Relaxed structures: AgGaOS

In AgGaOS, every S atom was replaced by Se or Te. Each began in the structure of AgGaOS, and the atoms and the lattice relaxed within its symmetry.

AgGaOSe (R3m), held on the lattice of AgGaOS, relaxed in LDA:
{"group": "R3m", "cell": {"a": 3.225, "c": 18.16}, "sites": [["Ag", "3a", 0, 0, 0.4916], ["Ga", "3a", 0, 0, 0.0184], ["O", "3a", 0, 0, 0.7307], ["Se", "3a", 0, 0, 0.2593]]}
